Relaxed structures: SnGeSi2O8

In SnGeSi2O8, every Sn atom was replaced by Ti, Zr, Hf or Pb. Each began in the structure of SnGeSi2O8, and the atoms and the lattice relaxed within its symmetry.

SnGeSi2O8 (P3m1), unstable to distortion according to a learned potential, relaxed in r2SCAN (VASP):
{"group": "P3m1", "cell": {"a": 5.474, "c": 9.372}, "sites": [["Ge", "1a", 0, 0, 0.9131], ["O", "1a", 0, 0, 0.7298], ["O", "1c", "2/3", "1/3", 0.2867], ["O", "3d", 0.3281, 0.1641, 0.9818], ["O", "3d", 0.3327, 0.1664, 0.5074], ["Si", "1a", 0, 0, 0.5593], ["Si", "1c", "2/3", "1/3", 0.4592], ["Sn", "1c", "2/3", "1/3", 0.0842]]}

TiGeSi2O8 (P3m1), unstable to distortion according to a learned potential, relaxed in PBEsol (Quantum ESPRESSO):
{"group": "P3m1", "cell": {"a": 5.421, "c": 9.209}, "sites": [["Ge", "1a", 0, 0, 0.9169], ["O", "1a", 0, 0, 0.7312], ["O", "1c", "2/3", "1/3", 0.2749], ["O", "3d", 0.3313, 0.1657, 0.9936], ["O", "3d", 0.3334, 0.1667, 0.5042], ["Si", "1a", 0, 0, 0.5559], ["Si", "1c", "2/3", "1/3", 0.4503], ["Ti", "1c", "2/3", "1/3", 0.0774]]}

ZrGeSi2O8 (P3m1), unstable to distortion according to a learned potential, relaxed in r2SCAN (VASP):
{"group": "P3m1", "cell": {"a": 5.468, "c": 9.584}, "sites": [["Ge", "1a", 0, 0, 0.9053], ["O", "1a", 0, 0, 0.7269], ["O", "1c", "2/3", "1/3", 0.2914], ["O", "3d", 0.3244, 0.1622, 0.9815], ["O", "3d", 0.333, 0.1665, 0.5101], ["Si", "1a", 0, 0, 0.559], ["Si", "1c", "2/3", "1/3", 0.4596], ["Zr", "1c", "2/3", "1/3", 0.0831]]}

ZrGeSi2O8 (P3m1), unstable to distortion according to a learned potential, relaxed in PBEsol (Quantum ESPRESSO):
{"group": "P3m1", "cell": {"a": 5.473, "c": 9.577}, "sites": [["Ge", "1a", 0, 0, 0.9059], ["O", "1a", 0, 0, 0.7272], ["O", "1c", "2/3", "1/3", 0.2902], ["O", "3d", 0.3246, 0.1623, 0.9825], ["O", "3d", 0.3331, 0.1665, 0.5097], ["Si", "1a", 0, 0, 0.5588], ["Si", "1c", "2/3", "1/3", 0.4588], ["Zr", "1c", "2/3", "1/3", 0.0828]]}

HfGeSi2O8 (P3m1), unstable to distortion according to a learned potential, relaxed in r2SCAN (VASP):
{"group": "P3m1", "cell": {"a": 5.468, "c": 9.506}, "sites": [["Ge", "1a", 0, 0, 0.9074], ["Hf", "1c", "2/3", "1/3", 0.0819], ["O", "1a", 0, 0, 0.7276], ["O", "1c", "2/3", "1/3", 0.2888], ["O", "3d", 0.3244, 0.1622, 0.9836], ["O", "3d", 0.3331, 0.1665, 0.509], ["Si", "1a", 0, 0, 0.5583], ["Si", "1c", "2/3", "1/3", 0.4583]]}

HfGeSi2O8 (P3m1), unstable to distortion according to a learned potential, relaxed in PBEsol (Quantum ESPRESSO):
{"group": "P3m1", "cell": {"a": 5.472, "c": 9.508}, "sites": [["Ge", "1a", 0, 0, 0.9078], ["Hf", "1c", "2/3", "1/3", 0.0816], ["O", "1a", 0, 0, 0.7279], ["O", "1c", "2/3", "1/3", 0.288], ["O", "3d", 0.3247, 0.1624, 0.9841], ["O", "3d", 0.3331, 0.1665, 0.5088], ["Si", "1a", 0, 0, 0.5583], ["Si", "1c", "2/3", "1/3", 0.4577]]}

PbGeSi2O8 (P3m1), unstable to distortion according to a learned potential, relaxed in r2SCAN (VASP):
{"group": "P3m1", "cell": {"a": 5.459, "c": 9.648}, "sites": [["Ge", "1a", 0, 0, 0.9088], ["O", "1a", 0, 0, 0.73], ["O", "1c", "2/3", "1/3", 0.2988], ["O", "3d", 0.3324, 0.1662, 0.513], ["O", "3d", 0.338, 0.169, 0.9661], ["Pb", "1c", "2/3", "1/3", 0.0929], ["Si", "1a", 0, 0, 0.565], ["Si", "1c", "2/3", "1/3", 0.4672]]}

PbGeSi2O8 (P3m1), unstable to distortion according to a learned potential, relaxed in PBEsol (Quantum ESPRESSO):
{"group": "P3m1", "cell": {"a": 5.463, "c": 9.673}, "sites": [["Ge", "1a", 0, 0, 0.9103], ["O", "1a", 0, 0, 0.7313], ["O", "1c", "2/3", "1/3", 0.3001], ["O", "3d", 0.3323, 0.1661, 0.5142], ["O", "3d", 0.3424, 0.1712, 0.9623], ["Pb", "1c", "2/3", "1/3", 0.0939], ["Si", "1a", 0, 0, 0.5665], ["Si", "1c", "2/3", "1/3", 0.4684]]}

TiGeSi2O8 (P3m1), held on the lattice of SnGeSi2O8, relaxed in r2SCAN (VASP):
{"group": "P3m1", "cell": {"a": 5.474, "c": 9.372}, "sites": [["Ge", "1a", 0, 0, 0.9162], ["O", "1a", 0, 0, 0.7312], ["O", "1c", "2/3", "1/3", 0.2757], ["O", "3d", 0.3305, 0.1652, 0.993], ["O", "3d", 0.3334, 0.1667, 0.5047], ["Si", "1a", 0, 0, 0.5568], ["Si", "1c", "2/3", "1/3", 0.4499], ["Ti", "1c", "2/3", "1/3", 0.0771]]}

TiGeSi2O8 (P3m1), held on the lattice of SnGeSi2O8, relaxed in PBEsol (Quantum ESPRESSO):
{"group": "P3m1", "cell": {"a": 5.477, "c": 9.4}, "sites": [["Ge", "1a", 0, 0, 0.9166], ["O", "1a", 0, 0, 0.7316], ["O", "1c", "2/3", "1/3", 0.2747], ["O", "3d", 0.3311, 0.1656, 0.9937], ["O", "3d", 0.3334, 0.1667, 0.5043], ["Si", "1a", 0, 0, 0.557], ["Si", "1c", "2/3", "1/3", 0.449], ["Ti", "1c", "2/3", "1/3", 0.077]]}
